Relaxed structures: BiSbSe3

Biaxial strain was applied to BiSbSe3 in the (100) plane. Positive strain is tensile. Indices refer to the conventional cell of the ordered crystal (Cc). The atoms and the rest of the lattice relaxed, so that the only stress is the imposed one.

BiSbSe3 (Cc), relaxed in r2SCAN (VASP) (doubtful: it relaxed to a cell whose proportions differ from the given one's by over 8%):
{"group": "Cc", "cell": {"a": 10.501, "b": 8.33, "c": 7.278, "beta": 103.27}, "sites": [["Bi", "4a", 0.1754, 0.381, 0.7075], ["Sb", "4a", 0.3248, 0.1103, 0.2865], ["Se", "4a", 0.1645, 0.0397, 0.96], ["Se", "4a", 0.3399, 0.4543, 0.0428], ["Se", "4a", 0.4954, 0.1158, 0.7532]]}

BiSbSe3 (Cc), relaxed in WC (SIESTA):
{"group": "Cc", "cell": {"a": 10.424, "b": 7.4, "c": 7.302, "beta": 108.68}, "sites": [["Bi", "4a", 0.1738, 0.3434, 0.6922], ["Sb", "4a", 0.3241, 0.1565, 0.2925], ["Se", "4a", 0.147, 0.0382, 0.9569], ["Se", "4a", 0.3598, 0.4559, 0.052], ["Se", "4a", 0.4953, 0.111, 0.7564]]}

BiSbSe3 (Cc), -2% biaxial strain in the (100) plane, relaxed in PBE (VASP):
{"group": "Cc", "cell": {"a": 11.079, "b": 7.804, "c": 7.167, "beta": 105.02}, "sites": [["Bi", "4a", 0.1693, 0.3601, 0.6969], ["Sb", "4a", 0.3301, 0.1347, 0.2942], ["Se", "4a", 0.1692, 0.0309, 0.9658], ["Se", "4a", 0.336, 0.4607, 0.0402], ["Se", "4a", 0.4953, 0.1089, 0.7528]]}

BiSbSe3 (Cc), -2% biaxial strain in the (100) plane, relaxed in WC (SIESTA):
{"group": "Cc", "cell": {"a": 10.653, "b": 7.247, "c": 7.158, "beta": 108.07}, "sites": [["Bi", "4a", 0.171, 0.3435, 0.6895], ["Sb", "4a", 0.3272, 0.1572, 0.296], ["Se", "4a", 0.1483, 0.0379, 0.9615], ["Se", "4a", 0.3586, 0.4575, 0.0485], ["Se", "4a", 0.4948, 0.114, 0.7544]]}

BiSbSe3 (Cc), -1% biaxial strain in the (100) plane, relaxed in PBE (VASP):
{"group": "Cc", "cell": {"a": 10.965, "b": 7.884, "c": 7.241, "beta": 105.47}, "sites": [["Bi", "4a", 0.1718, 0.3621, 0.6999], ["Sb", "4a", 0.3275, 0.1328, 0.2904], ["Se", "4a", 0.1663, 0.0332, 0.9616], ["Se", "4a", 0.3388, 0.4581, 0.0443], ["Se", "4a", 0.4956, 0.1066, 0.7537]]}

BiSbSe3 (Cc), -1% biaxial strain in the (100) plane, relaxed in WC (SIESTA):
{"group": "Cc", "cell": {"a": 10.537, "b": 7.321, "c": 7.232, "beta": 108.39}, "sites": [["Bi", "4a", 0.1723, 0.3432, 0.6906], ["Sb", "4a", 0.3258, 0.1571, 0.2945], ["Se", "4a", 0.1476, 0.038, 0.9596], ["Se", "4a", 0.3592, 0.4566, 0.0502], ["Se", "4a", 0.495, 0.1124, 0.755]]}

BiSbSe3 (Cc), +1% biaxial strain in the (100) plane, relaxed in PBE (VASP):
{"group": "Cc", "cell": {"a": 10.795, "b": 8.043, "c": 7.388, "beta": 106.03}, "sites": [["Bi", "4a", 0.1754, 0.3677, 0.7057], ["Sb", "4a", 0.3236, 0.1272, 0.2841], ["Se", "4a", 0.163, 0.0367, 0.9546], ["Se", "4a", 0.3419, 0.4549, 0.0502], ["Se", "4a", 0.4961, 0.1055, 0.7555]]}

BiSbSe3 (Cc), +1% biaxial strain in the (100) plane, relaxed in WC (SIESTA):
{"group": "Cc", "cell": {"a": 10.332, "b": 7.469, "c": 7.378, "beta": 109.11}, "sites": [["Bi", "4a", 0.1754, 0.343, 0.6931], ["Sb", "4a", 0.3225, 0.1565, 0.2898], ["Se", "4a", 0.1453, 0.0394, 0.9549], ["Se", "4a", 0.3609, 0.4537, 0.0547], ["Se", "4a", 0.4959, 0.1084, 0.7575]]}

BiSbSe3 (Cc), +2% biaxial strain in the (100) plane, relaxed in PBE (VASP):
{"group": "Cc", "cell": {"a": 10.718, "b": 8.123, "c": 7.461, "beta": 106.35}, "sites": [["Bi", "4a", 0.1773, 0.3707, 0.709], ["Sb", "4a", 0.3216, 0.1244, 0.2805], ["Se", "4a", 0.1612, 0.0388, 0.9504], ["Se", "4a", 0.3436, 0.4533, 0.0535], ["Se", "4a", 0.4962, 0.1053, 0.7566]]}

BiSbSe3 (Cc), +2% biaxial strain in the (100) plane, relaxed in r2SCAN (VASP):
{"group": "Cc", "cell": {"a": 10.399, "b": 8.493, "c": 7.422, "beta": 104.42}, "sites": [["Bi", "4a", 0.1781, 0.3865, 0.7131], ["Sb", "4a", 0.3219, 0.1051, 0.2808], ["Se", "4a", 0.1619, 0.0427, 0.9513], ["Se", "4a", 0.3427, 0.4529, 0.0503], ["Se", "4a", 0.4954, 0.1152, 0.7545]]}

BiSbSe3 (Cc), +2% biaxial strain in the (100) plane, relaxed in WC (SIESTA):
{"group": "Cc", "cell": {"a": 10.235, "b": 7.543, "c": 7.451, "beta": 109.38}, "sites": [["Bi", "4a", 0.177, 0.3437, 0.6942], ["Sb", "4a", 0.3206, 0.1552, 0.2877], ["Se", "4a", 0.1444, 0.0402, 0.9526], ["Se", "4a", 0.3616, 0.4518, 0.0564], ["Se", "4a", 0.4964, 0.1073, 0.7591]]}

BiSbSe3 (Cc), +2% biaxial strain in the (100) plane, other dimensions held, relaxed in PBE (VASP):
{"group": "Cc", "cell": {"a": 10.892, "b": 8.123, "c": 7.461, "beta": 106.02}, "sites": [["Bi", "4a", 0.1748, 0.3714, 0.7085], ["Sb", "4a", 0.3242, 0.1235, 0.2815], ["Se", "4a", 0.1662, 0.0361, 0.9531], ["Se", "4a", 0.3387, 0.4563, 0.0505], ["Se", "4a", 0.4961, 0.1059, 0.7565]]}

BiSbSe3 (Cc), +2% biaxial strain in the (100) plane, other dimensions held, relaxed in WC (SIESTA):
{"group": "Cc", "cell": {"a": 10.455, "b": 7.543, "c": 7.452, "beta": 109.08}, "sites": [["Bi", "4a", 0.1758, 0.345, 0.695], ["Sb", "4a", 0.3215, 0.1549, 0.2857], ["Se", "4a", 0.1474, 0.0379, 0.9545], ["Se", "4a", 0.3587, 0.4542, 0.055], ["Se", "4a", 0.4966, 0.1045, 0.7598]]}
